Trigonal KIrSe2 from first principles

The starting structure is a calculated one from the Alexandria database (agm002090028).

r2SCAN: meta-GGA DFT (VASP), gave the structure
HSE06: hybrid DFT (VASP), at the r2SCAN geometry

Computing times, on virtual CPUs of a shared AMD EPYC server
Method | k-points | One run
r2SCAN (VASP) | 8×8×8 | not given
rSCAN (GPAW) | 8×8×8 | 11 min on 2 CPUs
MGGAC (VASP) | 8×8×8 | not given
M11 (VASP) | 5×5×5 | not given
HSE06 (VASP) | 5×5×5 | not given
RPA@r2SCAN (VASP) | n/a | not given
One run is the wall time to compute the 4-atom cell from scratch, at fixed geometry with those k-points, plus any analysis of its bands, orbitals and charges, which differs between methods. The RPA's time for a cell covers about twenty starts of its program, on the primitive cell and several k-meshes, which count as one run.

Spin-orbit coupling is left out of the properties listed below, though the crystal holds Ir. For the thermal conductivity, force constants were fitted to randomly displaced supercells, with k-meshes of their own, for the phonons' Boltzmann equation with three-phonon, four-phonon and isotope scattering. The crystal is perfect, ordered and at its 0 K volume, and conduction and scattering by electrons are left out. With r2SCAN or PBEsol, half of about 90 measured crystals came within a fifth and nine in ten within a factor of 2, not counting the softest and most anharmonic, for which no value is given. Where no program gave Born charges under r2SCAN, PBEsol's were used, which in eleven tests changed a value by up to 4%. A learned potential lacks long-range dipole forces, and is typically 10 to 25% from DFT.

Band gap (eV): r2SCAN gives 1.20, HSE06 gives 1.93
Formation energy (eV/atom): r2SCAN gives −0.768
Volume per atom (Å³): r2SCAN gives 23.14
Mean lattice thermal conductivity at 300 K (W/(m K)): r2SCAN gives 7.47

In r2SCAN the gap is indirect; the valence edge is mainly Ir d and Se p; the conduction edge is mainly Ir d. M11 typically makes a semiconductor's gap 4.2 eV too wide. The hybrid M11 in the program VASP disagrees on the band gap, giving 6.25 eV.

At 0 K, r2SCAN finds no imaginary vibration at the zone centre. The RPA's numerical error is about 5 meV per atom in a crystal with a clear gap and 15 in one without, or at times three times that, so it doesn't resolve smaller differences. In RPA@r2SCAN (VASP), at the r2SCAN geometry, this crystal's formation energy from the elements is −0.745 eV/atom.

data_KIrSe2
_symmetry_space_group_name_H-M 'R3m'
_symmetry_Int_Tables_number 160
_cell_length_a 3.866
_cell_length_b 3.866
_cell_length_c 21.447
_cell_angle_alpha 90
_cell_angle_beta 90
_cell_angle_gamma 120
loop_
_atom_site_label
_atom_site_fract_x
_atom_site_fract_y
_atom_site_fract_z
K1 0 0 0.0002
Se1 0 0 0.5581
Se2 0 0 0.7792
Ir1 0 0 0.169